Relaxed structures: Ru3Pd2Ge2Si3

In Ru3Pd2Ge2Si3, every Ru atom was replaced by Co or Pt. Each began in the structure of Ru3Pd2Ge2Si3, and the atoms and the lattice relaxed within its symmetry.

Ru3Pd2Ge2Si3 (Cmmm), unstable to distortion according to a learned potential, relaxed in PBEsol:
{"group": "Cmmm", "cell": {"a": 4.224, "b": 21.313, "c": 2.972}, "sites": [["Ge", "4j", 0, 0.0976, 0.5], ["Pd", "4i", 0, 0.2029, 0], ["Ru", "2a", 0, 0, 0], ["Ru", "4i", 0, 0.4017, 0], ["Si", "2c", 0, 0.5, 0.5], ["Si", "4j", 0, 0.3039, 0.5]]}

Co3Pd2Ge2Si3 (Cmmm), held on the lattice of Ru3Pd2Ge2Si3, spin-polarized, relaxed in PBEsol:
{"group": "Cmmm", "cell": {"a": 4.224, "b": 21.313, "c": 2.972}, "sites": [["Co", "2a", 0, 0, 0], ["Co", "4i", 0, 0.4089, 0], ["Ge", "4j", 0, 0.0922, 0.5], ["Pd", "4i", 0, 0.205, 0], ["Si", "2c", 0, 0.5, 0.5], ["Si", "4j", 0, 0.3139, 0.5]]}
